Relaxed structures: WMoP2As2

Superlattices of WMoP2As2 and WMoP2Sb2 were built with (100) interfaces. Each has n planes of As and then n of Sb, and n was varied. Indices refer to the conventional cell of the ordered crystal (Cm). Each stands free: its atoms and lattice relaxed, so the two kinds of layer share one in-plane lattice. The two pure crystals are given unstrained, in the same structure.

WMoP2As2 (Cm), relaxed in rSCAN (VASP):
{"group": "Cm", "cell": {"a": 11.453, "b": 3.222, "c": 5.155, "beta": 90.6}, "sites": [["As", "2a", 0.2015, 0, 0.2011], ["As", "2a", 0.4312, 0.5, 0.3816], ["Mo", "2a", 0.4079, 0, 0.9879], ["P", "2a", 0.0662, 0, 0.8733], ["P", "2a", 0.2968, 0.5, 0.7065], ["W", "2a", 0.0964, 0.5, 0.5156]]}

WMoP2SbAs (Cm), 1 + 1 superlattice, relaxed in PBEsol (VASP):
{"group": "Cm", "cell": {"a": 11.791, "b": 3.173, "c": 5.384, "beta": 92.5}, "sites": [["As", "2a", 0.2002, 0, 0.8025], ["Mo", "2a", 0.4009, 0, 0.0395], ["P", "2a", 0.0659, 0, 0.1227], ["P", "2a", 0.2907, 0.5, 0.2791], ["Sb", "2a", 0.4336, 0.5, 0.6303], ["W", "2a", 0.1088, 0.5, 0.4599]]}

WMoP2SbAs (Cm), 1 + 1 superlattice, relaxed in rSCAN (VASP):
{"group": "Cm", "cell": {"a": 11.825, "b": 3.212, "c": 5.387, "beta": 92.08}, "sites": [["As", "2a", 0.1983, 0, 0.8005], ["Mo", "2a", 0.4013, 0, 0.0379], ["P", "2a", 0.0658, 0, 0.124], ["P", "2a", 0.2923, 0.5, 0.2819], ["Sb", "2a", 0.4341, 0.5, 0.629], ["W", "2a", 0.1083, 0.5, 0.4605]]}

WMoP2SbAs (Pm), 2 + 2 superlattice, relaxed in PBEsol (VASP):
{"group": "Pm", "cell": {"a": 5.336, "b": 3.204, "c": 11.737, "beta": 90.33}, "sites": [["As", "1a", 0.6227, 0, 0.9353], ["As", "1a", 0.8108, 0, 0.1983], ["Mo", "1a", 0.041, 0, 0.3964], ["Mo", "1b", 0.018, 0.5, 0.9153], ["P", "1a", 0.1357, 0, 0.0669], ["P", "1a", 0.2846, 0, 0.8035], ["P", "1b", 0.1201, 0.5, 0.5588], ["P", "1b", 0.2908, 0.5, 0.2845], ["Sb", "1b", 0.6277, 0.5, 0.4307], ["Sb", "1b", 0.7889, 0.5, 0.7085], ["W", "1a", 0.439, 0, 0.6054], ["W", "1b", 0.4889, 0.5, 0.0965]]}

WMoP2SbAs (Pm), 2 + 2 superlattice, relaxed in rSCAN (VASP):
{"group": "Pm", "cell": {"a": 5.358, "b": 3.234, "c": 11.769, "beta": 90.22}, "sites": [["As", "1a", 0.6201, 0, 0.9361], ["As", "1a", 0.81, 0, 0.1959], ["Mo", "1a", 0.0396, 0, 0.3966], ["Mo", "1b", 0.016, 0.5, 0.9153], ["P", "1a", 0.1353, 0, 0.0664], ["P", "1a", 0.2861, 0, 0.805], ["P", "1b", 0.123, 0.5, 0.5592], ["P", "1b", 0.2935, 0.5, 0.2866], ["Sb", "1b", 0.6275, 0.5, 0.4311], ["Sb", "1b", 0.789, 0.5, 0.7067], ["W", "1a", 0.4402, 0, 0.6053], ["W", "1b", 0.4878, 0.5, 0.0959]]}

WMoP2Sb2 (Cm), relaxed in PBEsol (VASP):
{"group": "Cm", "cell": {"a": 12.064, "b": 3.208, "c": 5.531, "beta": 91.39}, "sites": [["Mo", "2a", 0.4028, 0, 0.0468], ["P", "2a", 0.0602, 0, 0.1291], ["P", "2a", 0.2928, 0.5, 0.2837], ["Sb", "2a", 0.203, 0, 0.7994], ["Sb", "2a", 0.436, 0.5, 0.6316], ["W", "2a", 0.1052, 0.5, 0.4435]]}

WMoP2Sb2 (Cm), relaxed in rSCAN (VASP):
{"group": "Cm", "cell": {"a": 12.108, "b": 3.238, "c": 5.551, "beta": 91.27}, "sites": [["Mo", "2a", 0.4027, 0, 0.0449], ["P", "2a", 0.0603, 0, 0.131], ["P", "2a", 0.2943, 0.5, 0.2856], ["Sb", "2a", 0.2014, 0, 0.799], ["Sb", "2a", 0.4363, 0.5, 0.6296], ["W", "2a", 0.1049, 0.5, 0.444]]}
